Computed properties of CoPt2Cu3 (Cmcm)

This crystal was modelled from NiCu (P63/mmc) by replacing Ni by Co, then replacing 66.7% of the Co by Pt in an ordered pattern.

The geometry is from PBEsol (420 eV cutoff) under symmetry constraints. Values from the hybrid HSE06, the machine-learned potential MACE-MPA-0 and r2SCAN follow a separate relaxation.

Computing times, on virtual CPUs of a shared AMD EPYC server
Method | k-points | One run
PBEsol | 9×9×4 | 91 s on 2 CPUs
r2SCAN | 9×9×4 | 2.1 min on 2 CPUs
HSE06 | 9×9×4 | 3.1 min on 16 CPUs
HSE12 | 9×9×4 | 3.3 min on 16 CPUs
MACE-MPA-0 | n/a | under 1 s on 1 CPU
PBEsol+DMFT (w2dynamics) | 8×8×4 | not given
One run is the wall time to compute the 12-atom cell from scratch, at fixed geometry with those k-points, plus any analysis of its bands, orbitals and charges, which differs between methods. DMFT's k-points and times are for primitive cells, which can have fewer atoms, and one run covers its bands and all the iterations of its loop.

HSE06 tends to make a metal's bands too wide and its moments too large, so a GGA is often nearer to measurement. The density of states is a broadened average over interpolated bands, and can be 20% or more from the value at the Fermi level itself. Bulk CoPt2Cu3 was computed with parallel spins. At its relaxed geometry under PBEsol, the lower of two antiparallel starts ends about 15 meV per magnetic atom higher, and no other order was tried.

Orthorhombic, Cmcm (No. 63), with a = 7.875 Å, b = 4.550 Å, c = 8.470 Å
Pt 8g (0.167, 0.165, 1/4)
Co 4c (0, 0.667, 1/4)
Cu 8e (0.339, 0, 0), 4a (0, 0, 0)

Property | PBEsol | HSE06 | MACE-MPA-0 | r2SCAN
Formation energy (eV/atom) | −0.021 | n/a | −0.051 | n/a
Spin moment per atom (μB) | 0.26 | 0.39 | n/a | 0.37
Volume per atom (Å³) | 12.64 | n/a | 13.21 | n/a
Bulk modulus (GPa) | 209 | n/a | 175 | n/a
Density of states within 0.4 eV of E_F (states/eV per atom) | 0.89 | 0.33 | n/a | 0.59
Shear modulus (GPa) | 70 | n/a | 62 | n/a

It has no band gap in PBEsol, and the states at the Fermi level are mainly Co d and Pt d. It has none in HSE06 or HSE12 either. Dynamical mean-field theory (PBEsol+DMFT in w2dynamics; U = 7.3 eV and J = 0.88 eV on Co d) describes the paramagnet at 600 K. Such results depend on U and J. The paramagnet is a metal whose quasiparticles are damped, so its mass enhancement is rough. It has a mass enhancement of 2.3 and unscreened d moments of up to 1.1 μB.

At 0 K, PBEsol finds no imaginary vibration at the zone centre, though r2SCAN finds it unstable against strain. Its PBEsol energy of mixing from CoCu and PtCu in the P63/mmc structure is +22 meV/atom.